Relaxed structures: Zr2CS

In Zr2CS, one C atom in 8 was replaced by B, N or P. All runs used one cell of 32 atoms, in which the atoms and the lattice relaxed.

B substituting for C in Zr2CS (P63/mmc), 1 in 8, relaxed in r2SCAN (VASP):
{"group": "P-3m1", "cell": {"a": 6.873, "c": 12.224}, "sites": [["B", "1b", 0, 0, 0.5], ["C", "1a", 0, 0, 0], ["C", "3e", 0, 0.5, 0], ["C", "3f", 0, 0.5, 0.5], ["S", "2d", "1/3", "2/3", 0.2478], ["S", "6i", 0.167, 0.3341, 0.7506], ["Zr", "2d", "1/3", "2/3", 0.6002], ["Zr", "2d", "1/3", "2/3", 0.8998], ["Zr", "6i", 0.1666, 0.3332, 0.1001], ["Zr", "6i", 0.1685, 0.337, 0.3979]]}

B substituting for C in Zr2CS (P63/mmc), 1 in 8, relaxed in PBE (VASP):
{"group": "P-3m1", "cell": {"a": 6.865, "c": 12.244}, "sites": [["B", "1b", 0, 0, 0.5], ["C", "1a", 0, 0, 0], ["C", "3e", 0, 0.5, 0], ["C", "3f", 0, 0.5, 0.5], ["S", "2d", "1/3", "2/3", 0.2479], ["S", "6i", 0.167, 0.334, 0.7505], ["Zr", "2d", "1/3", "2/3", 0.6005], ["Zr", "2d", "1/3", "2/3", 0.8995], ["Zr", "6i", 0.1666, 0.3332, 0.1004], ["Zr", "6i", 0.1687, 0.3375, 0.3976]]}

N substituting for C in Zr2CS (P63/mmc), 1 in 8, relaxed in PBE (VASP):
{"group": "P-3m1", "cell": {"a": 6.841, "c": 12.19}, "sites": [["C", "1a", 0, 0, 0], ["C", "3e", 0, 0.5, 0], ["C", "3f", 0, 0.5, 0.5], ["N", "1b", 0, 0, 0.5], ["S", "2d", "1/3", "2/3", 0.2523], ["S", "6i", 0.1663, 0.3327, 0.7495], ["Zr", "2d", "1/3", "2/3", 0.601], ["Zr", "2d", "1/3", "2/3", 0.8994], ["Zr", "6i", 0.1665, 0.333, 0.1009], ["Zr", "6i", 0.167, 0.334, 0.4004]]}

P substituting for C in Zr2CS (P63/mmc), 1 in 8, relaxed in PBE (VASP):
{"group": "P-3m1", "cell": {"a": 6.928, "c": 12.238}, "sites": [["C", "1a", 0, 0, 0], ["C", "3e", 0, 0.5, 0], ["C", "3f", 0, 0.5, 0.5], ["P", "1b", 0, 0, 0.5], ["S", "2d", "1/3", "2/3", 0.244], ["S", "6i", 0.1675, 0.335, 0.7512], ["Zr", "2d", "1/3", "2/3", 0.602], ["Zr", "2d", "1/3", "2/3", 0.9003], ["Zr", "6i", 0.166, 0.332, 0.0995], ["Zr", "6i", 0.1779, 0.3558, 0.3948]]}
